Relaxed structures: Cu2GaBi

In Cu2GaBi, one Bi atom in 8 was replaced by Ge, Sb or Pb. All runs used one cell of 32 atoms, in which the atoms and the lattice relaxed.

Cu2GaBi (P-6m2), relaxed in PBEsol (GPAW):
{"group": "P-6m2", "cell": {"a": 4.061, "c": 5.046}, "sites": [["Bi", "1a", 0, 0, 0], ["Cu", "2i", "2/3", "1/3", 0.265], ["Ga", "1d", "1/3", "2/3", 0.5]]}

Ge substituting for Bi in Cu2GaBi (P-6m2), 1 in 8, relaxed in PBEsol (GPAW):
{"group": "P-6m2", "cell": {"a": 8.045, "c": 10.057}, "sites": [["Bi", "1b", 0, 0, 0.5], ["Bi", "3j", 0.502, 0.004, 0], ["Bi", "3k", 0.5008, 0.0017, 0.5], ["Cu", "2h", "1/3", "2/3", 0.1314], ["Cu", "2h", "1/3", "2/3", 0.3671], ["Cu", "6n", 0.3058, 0.1529, 0.1263], ["Cu", "6n", 0.3365, 0.1683, 0.3631], ["Ga", "2i", "2/3", "1/3", 0.2403], ["Ga", "6n", 0.1667, 0.3334, 0.2489], ["Ge", "1a", 0, 0, 0]]}

Sb substituting for Bi in Cu2GaBi (P-6m2), 1 in 8, relaxed in PBEsol (GPAW):
{"group": "P-6m2", "cell": {"a": 8.1, "c": 10.069}, "sites": [["Bi", "1b", 0, 0, 0.5], ["Bi", "3j", 0.5007, 0.0014, 0], ["Bi", "3k", 0.5003, 0.0007, 0.5], ["Cu", "2h", "1/3", "2/3", 0.1321], ["Cu", "2h", "1/3", "2/3", 0.3676], ["Cu", "6n", 0.3227, 0.1614, 0.1298], ["Cu", "6n", 0.3347, 0.1674, 0.3659], ["Ga", "2i", "2/3", "1/3", 0.2456], ["Ga", "6n", 0.1668, 0.3335, 0.25], ["Sb", "1a", 0, 0, 0]]}

Pb substituting for Bi in Cu2GaBi (P-6m2), 1 in 8, relaxed in PBEsol (GPAW):
{"group": "P-6m2", "cell": {"a": 8.106, "c": 10.099}, "sites": [["Bi", "1b", 0, 0, 0.5], ["Bi", "3j", 0.5, 0, 0], ["Bi", "3k", 0.0008, 0.5004, 0.5], ["Cu", "2h", "1/3", "2/3", 0.1324], ["Cu", "2h", "1/3", "2/3", 0.3666], ["Cu", "6n", 0.3331, 0.1665, 0.3675], ["Cu", "6n", 0.3337, 0.1669, 0.1325], ["Ga", "2i", "2/3", "1/3", 0.2507], ["Ga", "6n", 0.1659, 0.3319, 0.2485], ["Pb", "1a", 0, 0, 0]]}
